Relaxed structures: Hf2ZrTiSi4

One point defect at a time was put into Hf2ZrTiSi4: Si vacancy (site 1 of 4); Hf vacancy (site 1 of 2). The perfect cell has 32 atoms. Its lattice was held, and the atoms relaxed.

Hf2ZrTiSi4 (Pm), relaxed in PBEsol (Quantum ESPRESSO):
{"group": "Pm", "cell": {"a": 5.174, "b": 3.727, "c": 6.78, "beta": 90.42}, "sites": [["Hf", "1a", 0.8744, 0, 0.8246], ["Hf", "1b", 0.1279, 0.5, 0.1753], ["Si", "1a", 0.1402, 0, 0.4531], ["Si", "1a", 0.3649, 0, 0.9616], ["Si", "1b", 0.6412, 0.5, 0.0538], ["Si", "1b", 0.853, 0.5, 0.5331], ["Ti", "1a", 0.6254, 0, 0.3232], ["Zr", "1b", 0.373, 0.5, 0.6753]]}

A neutral Si vacancy (site 1 of 4) in Hf2ZrTiSi4 (Pm), 32-atom cell, relaxed in PBEsol (Quantum ESPRESSO):
31
Lattice="-5.1496 0 -6.7605 5.1993 0 -6.7985 5.1744 -7.4545 -0.019" pbc="T T T"
Hf 0.723 -1.877 -12.361
Ti 3.273 -3.729 -11.389
Si 5.942 -7.445 -10.508
Si 0.664 -3.784 -10.449
Si 4.449 -5.591 -9.978
Si -0.709 -1.865 -9.95
Zr 1.954 -5.591 -8.977
Zr 7.175 -5.591 -9.016
Zr 1.971 -1.863 -9
Hf 4.556 -7.439 -8
Hf -0.616 -3.715 -7.957
Hf 4.556 -3.743 -8
Si 7.088 -7.45 -7.069
Si 7.088 -3.731 -7.069
Si 1.928 -3.72 -7.041
Si -3.247 -0.007 -7.022
Si 8.518 -5.591 -6.475
Si 3.355 -5.591 -6.38
Si -1.818 -1.869 -6.415
Si 3.357 -1.859 -6.433
Hf 0.687 -5.591 -5.601
Hf 5.857 -5.591 -5.602
Hf 0.698 -1.851 -5.582
Ti 8.422 -7.453 -4.629
Ti 3.255 -3.686 -4.619
Ti -1.92 -0.041 -4.6
Si 5.814 -7.398 -3.688
Si 0.742 -3.737 -3.71
Si -0.733 -1.862 -3.17
Zr 1.946 -1.864 -2.22
Hf -0.641 -0.012 -1.177

A neutral Hf vacancy (site 1 of 2) in Hf2ZrTiSi4 (Pm), 32-atom cell, relaxed in PBEsol (Quantum ESPRESSO):
31
Lattice="-5.1496 0 -6.7605 5.1993 0 -6.7985 5.1744 -7.4545 -0.019" pbc="T T T"
Hf 0.712 -1.855 -12.359
Ti 3.251 -3.722 -11.386
Si 0.729 -3.742 -10.486
Si 0.76 0 -10.481
Si 4.448 -5.594 -9.974
Si -0.727 -1.861 -9.955
Zr 1.978 -5.581 -8.985
Zr 7.133 -5.577 -9.017
Zr 1.959 -1.878 -8.998
Hf -0.618 -3.715 -7.969
Hf 4.556 -3.74 -7.988
Hf -0.625 0 -7.957
Si 1.937 0 -7.085
Si 1.922 -3.712 -7.026
Si 7.096 -3.743 -7.045
Si -3.302 0 -7.046
Si 8.55 -5.641 -6.528
Si 3.376 -1.813 -6.509
Si 3.339 -5.601 -6.428
Si -1.836 -1.853 -6.409
Hf 0.688 -5.599 -5.58
Hf 5.864 -5.617 -5.607
Hf 0.689 -1.838 -5.588
Ti 3.226 -3.732 -4.607
Ti -1.934 0 -4.601
Ti 3.232 0 -4.591
Si 0.704 -3.712 -3.707
Si 0.749 0 -3.668
Si 4.449 -5.643 -3.109
Si -0.726 -1.812 -3.09
Zr 1.953 -1.873 -2.206
